Relaxed structures: HfZrBr3Cl3

Hydrostatic pressure was applied to HfZrBr3Cl3. The atoms and the lattice relaxed at each pressure.

HfZrBr3Cl3 (P31m), at 0.5 GPa, relaxed in PBE+D3(BJ) (VASP):
{"group": "P31m", "cell": {"a": 6.493, "c": 6.05}, "sites": [["Br", "3c", 0, 0.6627, 0.9954], ["Cl", "3c", 0, 0.3151, 0.5051], ["Hf", "1a", 0, 0, 0.7461], ["Zr", "1a", 0, 0, 0.2525]]}

HfZrBr3Cl3 (P31m), at 1 GPa, relaxed in PBE+D3(BJ) (VASP):
{"group": "P31m", "cell": {"a": 6.415, "c": 6.032}, "sites": [["Br", "3c", 0, 0.6592, 0.9955], ["Cl", "3c", 0, 0.319, 0.505], ["Hf", "1a", 0, 0, 0.7459], ["Zr", "1a", 0, 0, 0.2527]]}

HfZrBr3Cl3 (P31m), at 1.5 GPa, relaxed in PBE+D3(BJ) (VASP):
{"group": "P31m", "cell": {"a": 6.352, "c": 6.015}, "sites": [["Br", "3c", 0, 0.3436, 0.0044], ["Cl", "3c", 0, 0.6777, 0.4951], ["Hf", "1a", 0, 0, 0.2542], ["Zr", "1a", 0, 0, 0.7472]]}

HfZrBr3Cl3 (P31m), at 2 GPa, relaxed in PBE+D3(BJ) (VASP):
{"group": "P31m", "cell": {"a": 6.3, "c": 5.999}, "sites": [["Br", "3c", 0, 0.654, 0.9956], ["Cl", "3c", 0, 0.325, 0.5048], ["Hf", "1a", 0, 0, 0.7457], ["Zr", "1a", 0, 0, 0.2529]]}
